Relaxed structures: Ag4Al3

In Ag4Al3, a fraction x of the Al atoms was replaced by Ga. Every composition used one cell of 14 atoms with 6 of these sites, and the atoms and the lattice relaxed.

Ag4Al3 (Cm), relaxed in r2SCAN:
{"group": "Cm", "cell": {"a": 5.045, "b": 2.929, "c": 15.825, "beta": 96.09}, "sites": [["Ag", "2a", 0.0012, 0, 0.0006], ["Ag", "2a", 0.2171, 0.5, 0.1512], ["Ag", "2a", 0.3603, 0.5, 0.5825], ["Ag", "2a", 0.4334, 0, 0.3025], ["Al", "2a", 0.0745, 0.5, 0.7229], ["Al", "2a", 0.1462, 0, 0.441], ["Al", "2a", 0.2887, 0, 0.8634]]}

Ag4Al3 (Cm), relaxed in PBEsol:
{"group": "Cm", "cell": {"a": 5.023, "b": 2.924, "c": 15.643, "beta": 96.17}, "sites": [["Ag", "2a", 0.0021, 0, 0.0018], ["Ag", "2a", 0.2171, 0.5, 0.1516], ["Ag", "2a", 0.36, 0.5, 0.5816], ["Ag", "2a", 0.4325, 0, 0.3021], ["Al", "2a", 0.0746, 0.5, 0.7221], ["Al", "2a", 0.1453, 0, 0.44], ["Al", "2a", 0.2898, 0, 0.865]]}

Ag4Al3 (Cm), relaxed in HSE06:
{"group": "Cm", "cell": {"a": 5.082, "b": 2.957, "c": 15.887, "beta": 96.25}, "sites": [["Ag", "2a", 0.0018, 0, 0.0002], ["Ag", "2a", 0.2173, 0.5, 0.1512], ["Ag", "2a", 0.36, 0.5, 0.5824], ["Ag", "2a", 0.433, 0, 0.3032], ["Al", "2a", 0.0745, 0.5, 0.7221], ["Al", "2a", 0.1457, 0, 0.4412], ["Al", "2a", 0.2892, 0, 0.8639]]}

Ag4Al2Ga (Pm), relaxed in PBEsol:
{"group": "Pm", "cell": {"a": 5.007, "b": 2.941, "c": 15.672, "beta": 96.24}, "sites": [["Ag", "1a", 0.1369, 0, 0.4164], ["Ag", "1a", 0.2838, 0, 0.8481], ["Ag", "1a", 0.5726, 0, 0.6998], ["Ag", "1a", 0.998, 0, 0.9982], ["Ag", "1b", 0.0686, 0.5, 0.6982], ["Ag", "1b", 0.4954, 0.5, 0.9972], ["Ag", "1b", 0.6398, 0.5, 0.4178], ["Ag", "1b", 0.7846, 0.5, 0.8492], ["Al", "1a", 0.4223, 0, 0.2778], ["Al", "1a", 0.856, 0, 0.5601], ["Al", "1b", 0.2087, 0.5, 0.1342], ["Al", "1b", 0.926, 0.5, 0.2781], ["Ga", "1a", 0.7097, 0, 0.1367], ["Ga", "1b", 0.3548, 0.5, 0.5597]]}

Ag4Al2Ga (Pm), relaxed in HSE06:
{"group": "Pm", "cell": {"a": 5.096, "b": 2.97, "c": 15.908, "beta": 96.22}, "sites": [["Ag", "1a", 0.137, 0, 0.4155], ["Ag", "1a", 0.2833, 0, 0.8485], ["Ag", "1a", 0.5707, 0, 0.6989], ["Ag", "1a", 0.9999, 0, 0.9999], ["Ag", "1b", 0.0663, 0.5, 0.6972], ["Ag", "1b", 0.4966, 0.5, 0.9987], ["Ag", "1b", 0.6401, 0.5, 0.4166], ["Ag", "1b", 0.7843, 0.5, 0.8499], ["Al", "1a", 0.4228, 0, 0.2774], ["Al", "1a", 0.8547, 0, 0.5588], ["Al", "1b", 0.2098, 0.5, 0.1358], ["Al", "1b", 0.9272, 0.5, 0.2779], ["Ga", "1a", 0.711, 0, 0.1381], ["Ga", "1b", 0.3536, 0.5, 0.5584]]}

Ag8Al3Ga3 (Pm), relaxed in PBEsol:
{"group": "Pm", "cell": {"a": 5.017, "b": 2.944, "c": 15.678, "beta": 96.43}, "sites": [["Ag", "1a", 0.001, 0, 0.9973], ["Ag", "1a", 0.1355, 0, 0.419], ["Ag", "1a", 0.2866, 0, 0.8489], ["Ag", "1a", 0.5684, 0, 0.6983], ["Ag", "1b", 0.0727, 0.5, 0.6999], ["Ag", "1b", 0.4992, 0.5, 0.9976], ["Ag", "1b", 0.6342, 0.5, 0.4171], ["Ag", "1b", 0.7856, 0.5, 0.8483], ["Al", "1b", 0.2116, 0.5, 0.1338], ["Al", "1b", 0.3543, 0.5, 0.5602], ["Al", "1b", 0.9221, 0.5, 0.2785], ["Ga", "1a", 0.4145, 0, 0.2763], ["Ga", "1a", 0.7182, 0, 0.1362], ["Ga", "1a", 0.8533, 0, 0.5601]]}

Ag8Al3Ga3 (Pm), relaxed in HSE06:
{"group": "Pm", "cell": {"a": 5.127, "b": 2.968, "c": 15.911, "beta": 96.36}, "sites": [["Ag", "1a", 0.0027, 0, 0.9988], ["Ag", "1a", 0.1371, 0, 0.4182], ["Ag", "1a", 0.2852, 0, 0.8493], ["Ag", "1a", 0.564, 0, 0.6972], ["Ag", "1b", 0.0691, 0.5, 0.6992], ["Ag", "1b", 0.5006, 0.5, 0.999], ["Ag", "1b", 0.6359, 0.5, 0.4162], ["Ag", "1b", 0.784, 0.5, 0.8488], ["Al", "1b", 0.2119, 0.5, 0.135], ["Al", "1b", 0.3523, 0.5, 0.5589], ["Al", "1b", 0.9261, 0.5, 0.2783], ["Ga", "1a", 0.4175, 0, 0.2757], ["Ga", "1a", 0.7195, 0, 0.1377], ["Ga", "1a", 0.8513, 0, 0.5592]]}

Ag8AlGa5 (Pm), relaxed in PBEsol:
{"group": "Pm", "cell": {"a": 5.032, "b": 2.954, "c": 15.685, "beta": 96.22}, "sites": [["Ag", "1a", 0.1338, 0, 0.416], ["Ag", "1a", 0.2858, 0, 0.8491], ["Ag", "1a", 0.5716, 0, 0.6999], ["Ag", "1a", 0.9969, 0, 0.9962], ["Ag", "1b", 0.0724, 0.5, 0.7003], ["Ag", "1b", 0.4978, 0.5, 0.9975], ["Ag", "1b", 0.6376, 0.5, 0.418], ["Ag", "1b", 0.7848, 0.5, 0.8485], ["Al", "1b", 0.9222, 0.5, 0.2775], ["Ga", "1a", 0.4223, 0, 0.2775], ["Ga", "1a", 0.7137, 0, 0.1359], ["Ga", "1a", 0.8558, 0, 0.5605], ["Ga", "1b", 0.2083, 0.5, 0.1349], ["Ga", "1b", 0.3542, 0.5, 0.5598]]}

Ag8AlGa5 (Pm), relaxed in HSE06 (doubtful: the k-mesh, or the interpolation on it, may be too coarse):
{"group": "Pm", "cell": {"a": 5.211, "b": 2.959, "c": 15.902, "beta": 96.51}, "sites": [["Ag", "1a", 0.0021, 0, 0.9977], ["Ag", "1a", 0.1399, 0, 0.4144], ["Ag", "1a", 0.2806, 0, 0.8498], ["Ag", "1a", 0.5574, 0, 0.6993], ["Ag", "1b", 0.0584, 0.5, 0.6999], ["Ag", "1b", 0.5034, 0.5, 0.9994], ["Ag", "1b", 0.6447, 0.5, 0.4165], ["Ag", "1b", 0.7792, 0.5, 0.8492], ["Al", "1b", 0.9294, 0.5, 0.2765], ["Ga", "1a", 0.4287, 0, 0.2765], ["Ga", "1a", 0.7202, 0, 0.138], ["Ga", "1a", 0.8498, 0, 0.5594], ["Ga", "1b", 0.2143, 0.5, 0.1366], ["Ga", "1b", 0.349, 0.5, 0.5583]]}

Ag4Ga3 (Cm), relaxed in r2SCAN:
{"group": "Cm", "cell": {"a": 5.116, "b": 2.975, "c": 15.803, "beta": 96.26}, "sites": [["Ag", "2a", 0.0702, 0.5, 0.7], ["Ag", "2a", 0.1371, 0, 0.417], ["Ag", "2a", 0.2848, 0, 0.8491], ["Ag", "2a", 0.4982, 0.5, 0.9975], ["Ga", "2a", 0.2118, 0.5, 0.1365], ["Ga", "2a", 0.3541, 0.5, 0.5593], ["Ga", "2a", 0.4225, 0, 0.2763]]}

Ag4Ga3 (Cm), relaxed in PBEsol:
{"group": "Cm", "cell": {"a": 5.059, "b": 2.953, "c": 15.664, "beta": 96.26}, "sites": [["Ag", "2a", 0.0702, 0.5, 0.7001], ["Ag", "2a", 0.1374, 0, 0.4181], ["Ag", "2a", 0.2843, 0, 0.8486], ["Ag", "2a", 0.4982, 0.5, 0.9966], ["Ga", "2a", 0.2119, 0.5, 0.135], ["Ga", "2a", 0.3545, 0.5, 0.5603], ["Ga", "2a", 0.4222, 0, 0.2772]]}

Ag4Ga3 (Cm), relaxed in HSE06 (doubtful: the k-mesh, or the interpolation on it, may be too coarse):
{"group": "Cm", "cell": {"a": 5.233, "b": 2.962, "c": 15.916, "beta": 96.58}, "sites": [["Ag", "2a", 0.2214, 0.5, 0.1508], ["Ag", "2a", 0.356, 0.5, 0.583], ["Ag", "2a", 0.4436, 0, 0.3003], ["Ag", "2a", 0.4979, 0.5, 0.0021], ["Ga", "2a", 0.0696, 0.5, 0.7237], ["Ga", "2a", 0.1505, 0, 0.4407], ["Ga", "2a", 0.2824, 0, 0.8636]]}
